Relaxed structures: ZrTa2C3

Films of ZrTa2C3 with (010) faces were cut to different thicknesses. Each has the bulk's composition, and bare surfaces. Indices refer to the conventional cell of the ordered crystal (C2/c). On the cubic axes of the simpler crystal in which Zr and Ta aren't told apart, (010) is of the type {110}. The in-plane lattice was held at the bulk's, and all atoms relaxed.

The (010) surface of ZrTa2C3 (C2/c), 4.8 Å film, relaxed in r2SCAN:
12
Lattice="5.5499 0.0013 0 -1.8605 5.2418 0 0 0 16.2152" pbc="T T F"
Zr 3.232 2.622 6.47
C -0.367 1.241 6.571
C 1.281 4.001 6.571
Ta 1.387 0 6.794
Ta 4.162 0.001 8.108
C 2.31 1.311 8.108
Ta 0.457 2.621 8.107
C -1.395 3.931 8.108
Ta 3.232 2.622 9.421
C 4.986 1.381 9.644
C 1.478 3.863 9.644
Zr 1.387 0 9.745

The (010) surface of ZrTa2C3 (C2/c), 4.8 Å film, relaxed in PBEsol:
12
Lattice="5.5154 0 0 -1.8501 5.2091 0 0 0 16.2152" pbc="T T F"
Zr 3.212 2.605 6.489
C -0.373 1.239 6.572
C 1.28 3.97 6.572
Ta 1.379 0 6.786
Ta 4.137 0 8.108
C 2.295 1.302 8.108
Ta 0.454 2.605 8.107
C -1.388 3.907 8.108
Ta 3.212 2.605 9.43
C 4.963 1.366 9.643
C 1.46 3.844 9.643
Zr 1.379 0 9.726

The (010) surface of ZrTa2C3 (C2/c), 9.6 Å film, relaxed in r2SCAN:
24
Lattice="5.5499 0.0013 0 -1.8605 5.2418 0 0 0 20.9975" pbc="T T F"
Zr 3.232 2.622 6.478
C -0.384 1.245 6.569
C 1.299 3.997 6.569
Ta 1.387 0 6.742
Ta 4.162 0.001 7.993
C 2.315 1.322 8.05
Ta 0.457 2.621 8.02
C 4.149 3.922 8.05
Ta 3.232 2.622 9.62
Zr 1.387 0 9.74
C -0.484 1.373 9.673
C 1.398 3.87 9.673
Zr 4.162 0.001 11.257
C 2.291 1.373 11.324
C 4.173 3.87 11.324
Ta 0.457 2.621 11.377
C -0.46 1.321 12.948
C 1.375 3.921 12.948
Ta 1.387 0 13.005
Ta 3.232 2.622 12.978
Ta 4.162 0.001 14.256
C 2.391 1.246 14.429
C 4.073 3.998 14.429
Zr 0.457 2.621 14.519

The (010) surface of ZrTa2C3 (C2/c), 9.6 Å film, relaxed in PBEsol:
24
Lattice="5.5154 0 0 -1.8501 5.2091 0 0 0 20.9975" pbc="T T F"
Zr 3.212 2.605 6.518
C -0.384 1.239 6.579
C 1.292 3.97 6.579
Ta 1.379 0 6.76
Ta 4.137 0 8.033
Ta 0.454 2.605 8.046
C 2.302 1.316 8.072
C 4.121 3.893 8.072
Zr 1.379 0 9.741
C -0.478 1.36 9.676
Ta 3.212 2.605 9.65
C 1.386 3.849 9.676
Zr 4.137 0 11.256
C 2.279 1.36 11.321
Ta 0.454 2.605 11.347
C 4.144 3.849 11.321
C -0.456 1.316 12.926
C 1.363 3.893 12.926
Ta 1.379 0 12.964
Ta 3.212 2.605 12.951
Ta 4.137 0 14.237
C 2.374 1.239 14.418
C 4.049 3.97 14.418
Zr 0.454 2.605 14.48

The (010) surface of ZrTa2C3 (C2/c), 14.3 Å film, relaxed in r2SCAN:
36
Lattice="5.5499 0.0013 0 -1.8605 5.2418 0 0 0 25.7797" pbc="T T F"
Zr 3.232 2.622 6.494
C -0.382 1.242 6.565
C 1.296 4 6.565
Ta 1.387 0 6.746
Ta 4.162 0.001 8
C 2.319 1.327 8.041
Ta 0.457 2.621 7.997
C 4.145 3.916 8.041
Ta 3.232 2.622 9.64
Zr 1.387 0 9.73
C -0.48 1.376 9.671
C 1.394 3.867 9.671
Zr 4.162 0.001 11.267
C 2.305 1.36 11.323
Ta 0.457 2.621 11.28
C 4.16 3.883 11.323
Ta 1.387 0 12.908
C -0.465 1.31 12.89
Ta 3.232 2.622 12.872
C 1.38 3.932 12.89
Ta 4.162 0.001 14.499
C 2.315 1.262 14.456
Zr 0.457 2.621 14.513
C -1.4 3.981 14.456
Zr 3.232 2.622 16.05
Ta 1.387 0 16.139
C 5.099 1.247 16.108
C 1.365 3.997 16.108
C 2.301 1.295 17.739
C -1.386 3.948 17.739
Ta 4.162 0.001 17.783
Ta 0.457 2.621 17.779
Ta 3.232 2.622 19.033
C 5.001 1.38 19.215
C 1.463 3.864 19.215
Zr 1.387 0 19.286

The (010) surface of ZrTa2C3 (C2/c), 14.3 Å film, relaxed in PBEsol:
36
Lattice="5.5154 0 0 -1.8501 5.2091 0 0 0 25.7797" pbc="T T F"
Zr 3.212 2.605 6.536
C -0.382 1.237 6.59
C 1.29 3.972 6.59
Ta 1.379 0 6.775
Ta 4.137 0 8.048
Ta 0.454 2.605 8.04
C 2.305 1.32 8.077
C 4.118 3.889 8.077
Zr 1.379 0 9.744
C -0.476 1.362 9.687
Ta 3.212 2.605 9.669
C 1.384 3.848 9.687
Zr 4.137 0 11.279
C 2.291 1.349 11.33
Ta 0.454 2.605 11.297
C 4.132 3.86 11.33
Ta 1.379 0 12.897
C -0.463 1.302 12.89
Ta 3.212 2.605 12.882
C 1.37 3.907 12.89
C 2.299 1.255 14.449
C -1.392 3.954 14.449
Ta 4.137 0 14.483
Zr 0.454 2.605 14.501
Zr 3.212 2.605 16.036
Ta 1.379 0 16.11
C 5.067 1.243 16.093
C 1.356 3.966 16.093
Ta 4.137 0 17.74
C 2.285 1.285 17.703
Ta 0.454 2.605 17.731
C -1.378 3.925 17.703
Ta 3.212 2.605 19.005
Zr 1.379 0 19.244
C 4.972 1.368 19.19
C 1.451 3.842 19.19
